Relaxed structures: Li7AuN2

One point defect at a time was put into Li7AuN2: Li vacancy (12-fold site); N vacancy; Au vacancy. The perfect cell has 40 atoms. Its lattice was held, and the atoms relaxed.

A neutral Li vacancy (12-fold site) in Li7AuN2 (Cmmm), 40-atom cell, spin-polarized, relaxed in r2SCAN:
{"group": "Fmm2", "cell": {"a": 7.673, "b": 12.769, "c": 20.802}, "sites": [["Au", "4a", 0, 0, 0.5071], ["Au", "4a", 0, 0, 0.9904], ["Au", "8c", 0, 0.2361, 0.7502], ["Li", "4a", 0, 0, 0.3458], ["Li", "4a", 0, 0, 0.6525], ["Li", "4a", 0, 0, 0.8447], ["Li", "8b", 0.25, 0.25, 0.0005], ["Li", "8c", 0, 0.2305, 0.5964], ["Li", "8c", 0, 0.2421, 0.9046], ["Li", "8d", 0.2393, 0, 0.2495], ["Li", "16e", 0.2193, 0.0952, 0.0779], ["Li", "16e", 0.2278, 0.1544, 0.1724], ["Li", "16e", 0.2378, 0.0956, 0.4228], ["Li", "16e", 0.2449, 0.1549, 0.3278], ["N", "8b", 0.25, 0.25, 0.0946], ["N", "8b", 0.25, 0.25, 0.4063], ["N", "8d", 0.2468, 0, 0.3438], ["N", "8d", 0.2499, 0, 0.1552]]}

A neutral Li vacancy (12-fold site) in Li7AuN2 (Cmmm), 40-atom cell, spin-polarized, relaxed in PBEsol:
{"group": "Fmm2", "cell": {"a": 7.639, "b": 12.734, "c": 20.662}, "sites": [["Au", "4a", 0, 0, 0.5109], ["Au", "4a", 0, 0, 0.9877], ["Au", "8c", 0, 0.2245, 0.7494], ["Li", "4a", 0, 0, 0.339], ["Li", "4a", 0, 0, 0.6493], ["Li", "4a", 0, 0, 0.8491], ["Li", "8b", 0.25, 0.25, 0.0008], ["Li", "8c", 0, 0.225, 0.5975], ["Li", "8c", 0, 0.2359, 0.9045], ["Li", "8d", 0.2365, 0, 0.7495], ["Li", "16e", 0.2139, 0.0953, 0.0773], ["Li", "16e", 0.2207, 0.154, 0.1734], ["Li", "16e", 0.2285, 0.0955, 0.4235], ["Li", "16e", 0.2404, 0.1554, 0.3273], ["N", "8b", 0.25, 0.25, 0.0953], ["N", "8b", 0.25, 0.25, 0.4062], ["N", "8d", 0.2462, 0, 0.3441], ["N", "8d", 0.2482, 0, 0.1547]]}

A neutral Li vacancy (12-fold site) in Li7AuN2 (Cmmm), 40-atom cell, spin-polarized, relaxed in r2SCAN+rVV10:
{"group": "Fmm2", "cell": {"a": 7.648, "b": 12.737, "c": 20.725}, "sites": [["Au", "4a", 0, 0, 0.508], ["Au", "4a", 0, 0, 0.9895], ["Au", "8c", 0, 0.2336, 0.75], ["Li", "4a", 0, 0, 0.3454], ["Li", "4a", 0, 0, 0.6526], ["Li", "4a", 0, 0, 0.8448], ["Li", "8b", 0.25, 0.25, 0.0005], ["Li", "8c", 0, 0.2285, 0.5965], ["Li", "8c", 0, 0.2406, 0.9045], ["Li", "8d", 0.2403, 0, 0.2495], ["Li", "16e", 0.2169, 0.0952, 0.0776], ["Li", "16e", 0.2254, 0.1545, 0.1726], ["Li", "16e", 0.2359, 0.0956, 0.423], ["Li", "16e", 0.2436, 0.1551, 0.3276], ["N", "8b", 0.25, 0.25, 0.0946], ["N", "8b", 0.25, 0.25, 0.4063], ["N", "8d", 0.2465, 0, 0.3439], ["N", "8d", 0.2484, 0, 0.1551]]}

A neutral N vacancy in Li7AuN2 (Cmmm), 40-atom cell, relaxed in r2SCAN:
39
Lattice="-6.3846 0 3.8364 6.3846 0 3.8364 0 10.401 -3.8364" pbc="T T T"
Au 0 5.211 -1.918
Li 0 8.413 -1.918
N -0.008 1.948 0
Li -1.201 3.585 0
Li 1.217 3.581 0
Li -1.012 6.791 0
Li 1.259 6.777 0
N 3.192 7.143 0
N 0 8.457 0
Li 1.988 8.792 0
Li 4.397 8.792 0
Li -4.536 9.054 0
Li -1.848 9.054 0
Li 0 1.994 1.918
Li -3.192 3.165 1.924
Li 3.192 3.165 1.913
Au 0 5.211 1.918
Li 3.192 7.259 1.866
Li 0 8.413 1.918
Au -3.192 10.319 1.933
Au 3.192 10.319 1.904
Li -3.192 7.259 1.971
Li 0.125 0.024 3.836
Li 6.259 0.024 3.836
Li -4.412 1.582 3.836
Li -1.973 1.582 3.836
Li 1.993 1.6 3.836
Li 4.391 1.6 3.836
N 0.008 1.948 3.836
N -3.192 3.208 3.836
N 3.192 3.187 3.836
Li -1.217 3.581 3.836
Li 1.201 3.585 3.836
Li 3.192 5.043 3.836
Li -3.192 5.167 3.836
Li -1.259 6.777 3.836
Li 1.012 6.791 3.836
N 0 8.457 3.836
Li 0 1.994 5.755

A neutral N vacancy in Li7AuN2 (Cmmm), 40-atom cell, relaxed in PBEsol:
39
Lattice="-6.367 0 3.8197 6.367 0 3.8197 0 10.3311 -3.8197" pbc="T T T"
Au 0 5.171 -1.91
Li 0 8.345 -1.91
N -0.008 1.942 0
Li -1.197 3.575 0
Li 1.215 3.57 0
Li -1.021 6.731 0
Li 1.254 6.72 0
N 3.184 7.104 0
N -0.006 8.39 0
Li 1.98 8.742 0
Li 4.387 8.742 0
Li -4.518 8.993 0
Li -1.849 8.993 0
Li 0 1.99 1.91
Li -3.184 3.139 1.915
Li 3.184 3.139 1.905
Au 0 5.171 1.91
Li 3.184 7.217 1.864
Li 0 8.345 1.91
Au -3.184 10.259 1.926
Au 3.184 10.259 1.893
Li -3.184 7.217 1.956
Li 0.12 0.022 3.82
Li 6.247 0.022 3.82
Li -4.4 1.562 3.82
Li -1.967 1.562 3.82
Li 1.987 1.581 3.82
Li 4.38 1.581 3.82
N 0.008 1.942 3.82
N -3.184 3.18 3.82
N 3.184 3.166 3.82
Li -1.215 3.57 3.82
Li 1.197 3.575 3.82
Li 3.184 5.019 3.82
Li -3.184 5.134 3.82
Li -1.254 6.72 3.82
Li 1.021 6.731 3.82
N 0.006 8.39 3.82
Li 0 1.99 5.729

A neutral N vacancy in Li7AuN2 (Cmmm), 40-atom cell, relaxed in r2SCAN+rVV10:
39
Lattice="-6.3684 0 3.8242 6.3684 0 3.8242 0 10.3626 -3.8242" pbc="T T T"
Au 0 5.187 -1.912
Li 0 8.379 -1.912
N -0.008 1.942 0
Li -1.198 3.577 0
Li 1.213 3.572 0
Li 1.253 6.748 0
Li -1.014 6.761 0
N 3.184 7.119 0
N -0.002 8.422 0
Li 1.983 8.762 0
Li 4.385 8.762 0
Li -4.522 9.023 0
Li -1.847 9.023 0
Li 0 1.988 1.912
Li -3.184 3.154 1.917
Li 3.184 3.154 1.907
Au 0 5.187 1.912
Li 3.184 7.234 1.865
Li 0 8.379 1.912
Au -3.184 10.287 1.929
Au 3.184 10.287 1.895
Li -3.184 7.234 1.959
Li 0.126 0.022 3.824
Li 6.243 0.022 3.824
Li -4.4 1.573 3.824
Li -1.968 1.573 3.824
Li 1.988 1.591 3.824
Li 4.38 1.591 3.824
N 0.008 1.942 3.824
N -3.184 3.196 3.824
N 3.184 3.176 3.824
Li -1.213 3.572 3.824
Li 1.198 3.577 3.824
Li 3.184 5.03 3.824
Li -3.184 5.149 3.824
Li -1.253 6.748 3.824
Li 1.014 6.761 3.824
N 0.002 8.422 3.824
Li 0 1.988 5.736

A neutral Au vacancy in Li7AuN2 (Cmmm), 40-atom cell, spin-polarized, relaxed in r2SCAN:
{"group": "Fmmm", "cell": {"a": 7.673, "b": 12.769, "c": 20.802}, "sites": [["Au", "4a", 0, 0, 0], ["Au", "8c", 0, 0.25, 0.25], ["Li", "8d", 0.25, 0, 0.25], ["Li", "8e", 0.25, 0.25, 0], ["Li", "8i", 0, 0, 0.1569], ["Li", "8i", 0, 0, 0.3434], ["Li", "16m", 0, 0.2486, 0.4027], ["Li", "32p", 0.2391, 0.0961, 0.0786], ["Li", "32p", 0.2474, 0.1555, 0.3264], ["N", "16j", 0.25, 0.25, 0.0939], ["N", "16n", 0.2495, 0, 0.3444]]}

A neutral Au vacancy in Li7AuN2 (Cmmm), 40-atom cell, spin-polarized, relaxed in PBEsol:
{"group": "Fmmm", "cell": {"a": 7.639, "b": 12.734, "c": 20.662}, "sites": [["Au", "4a", 0, 0, 0], ["Au", "8c", 0, 0.25, 0.25], ["Li", "8d", 0.25, 0, 0.25], ["Li", "8e", 0.25, 0.25, 0], ["Li", "8i", 0, 0, 0.1565], ["Li", "8i", 0, 0, 0.3436], ["Li", "16m", 0, 0.2485, 0.402], ["Li", "32p", 0.2388, 0.0966, 0.0786], ["Li", "32p", 0.2476, 0.1558, 0.3253], ["N", "16j", 0.25, 0.25, 0.0941], ["N", "16n", 0.2495, 0, 0.3449]]}

A neutral Au vacancy in Li7AuN2 (Cmmm), 40-atom cell, spin-polarized, relaxed in r2SCAN+rVV10:
{"group": "Fmmm", "cell": {"a": 7.648, "b": 12.737, "c": 20.725}, "sites": [["Au", "4a", 0, 0, 0], ["Au", "8c", 0, 0.25, 0.25], ["Li", "8d", 0.25, 0, 0.25], ["Li", "8e", 0.25, 0.25, 0], ["Li", "8i", 0, 0, 0.1566], ["Li", "8i", 0, 0, 0.3433], ["Li", "16m", 0, 0.2488, 0.4025], ["Li", "32p", 0.2399, 0.096, 0.0784], ["Li", "32p", 0.2476, 0.1555, 0.3262], ["N", "16j", 0.25, 0.25, 0.094], ["N", "16n", 0.2494, 0, 0.3444]]}
